Crystal record: HfZr3Si4Se2S2 (I4mm)

This crystal was modelled from Zr2Si2SeS (P4mm; itself made from ZrSiS by substitution) by replacing 25% of the Zr by Hf in an ordered pattern.

Method
Structure relaxed by PBEsol in a DFT program. Relaxed separately: the machine-learned potential PET-OMAD-S and r2SCAN.

Computing times, on virtual CPUs of a shared Intel Xeon (Granite Rapids) server
Method | k-points | One run
PBEsol | 5×5×5 | 1.8 min on 1 CPU
r2SCAN | 5×5×5 | 54 s on 1 CPU
HSE06 | 3×3×3 | 2.2 min on 4 CPUs
PET-OMAD-S | n/a | under 1 s on 1 CPU
One run is the wall time to compute the 12-atom cell from scratch, at fixed geometry with those k-points, plus any analysis of its bands, orbitals and charges, which differs between methods.

The formation energy's elemental references include the S8 molecule. A review of the runs doubts the band gap from HSE06, as the step to a band edge, which was taken from another method's bands, may not hold here.

Structure
The crystal is tetragonal, I4mm (No. 107), with a = 4.998 Å, c = 16.564 Å. Its sites are Si 8c (0.250, 0.250, 0.0008); S 2a (0, 0, 0.1870), 2a (0, 0, 0.6863); Se 4b (0, 1/2, 0.3086); Hf 2a (0, 0, 0.3716); Zr 2a (0, 0, 0.8713), 4b (0, 1/2, 0.1318).

Stability
At 0 K, PBEsol finds no imaginary vibration at the zone centre.

Properties
Method | Formation energy (eV/atom) | Volume per atom (Å³) | Bulk modulus (GPa)
PBEsol | −1.226 | 17.24 | 123
PET-OMAD-S | −1.234 | 17.18 | 120
r2SCAN | −1.252 | 18.03 | n/a

It has no band gap in PBEsol.